Relaxed structures: RuNiGe2

Biaxial strain was applied to RuNiGe2 in the (010) plane. Positive strain is tensile. The atoms and the rest of the lattice relaxed, so that the only stress is the imposed one.

RuNiGe2 (P21), -3% biaxial strain in the (010) plane, relaxed in PBE (VASP):
{"group": "P2_1", "cell": {"a": 4.613, "b": 5.043, "c": 4.667, "beta": 90.13}, "sites": [["Ge", "2a", 0.1629, 0.3335, 0.4056], ["Ge", "2a", 0.3492, 0.666, 0.9096], ["Ni", "2a", 0.3636, 0.8676, 0.391], ["Ru", "2a", 0.1409, 0.1329, 0.8781]]}

RuNiGe2 (P21), -1.5% biaxial strain in the (010) plane, relaxed in PBE (VASP):
{"group": "P2_1", "cell": {"a": 4.685, "b": 4.924, "c": 4.74, "beta": 90.13}, "sites": [["Ge", "2a", 0.1661, 0.3366, 0.4047], ["Ge", "2a", 0.346, 0.6614, 0.9118], ["Ni", "2a", 0.3635, 0.8663, 0.3908], ["Ru", "2a", 0.1441, 0.1357, 0.8757]]}

RuNiGe2 (P21), +3% biaxial strain in the (010) plane, relaxed in PBE (VASP):
{"group": "P2_1", "cell": {"a": 4.899, "b": 4.697, "c": 4.956, "beta": 90.13}, "sites": [["Ge", "2a", 0.1726, 0.3425, 0.4065], ["Ge", "2a", 0.3403, 0.6538, 0.9171], ["Ni", "2a", 0.3687, 0.8678, 0.3814], ["Ru", "2a", 0.145, 0.136, 0.8683]]}

RuNiGe2 (P21), +3% biaxial strain in the (010) plane, other dimensions held, relaxed in PBE (VASP):
{"group": "P2_1", "cell": {"a": 4.899, "b": 4.831, "c": 4.956, "beta": 90.13}, "sites": [["Ge", "2a", 0.1701, 0.338, 0.4081], ["Ge", "2a", 0.3392, 0.6557, 0.9198], ["Ni", "2a", 0.3745, 0.8758, 0.3771], ["Ru", "2a", 0.1416, 0.1305, 0.8669]]}
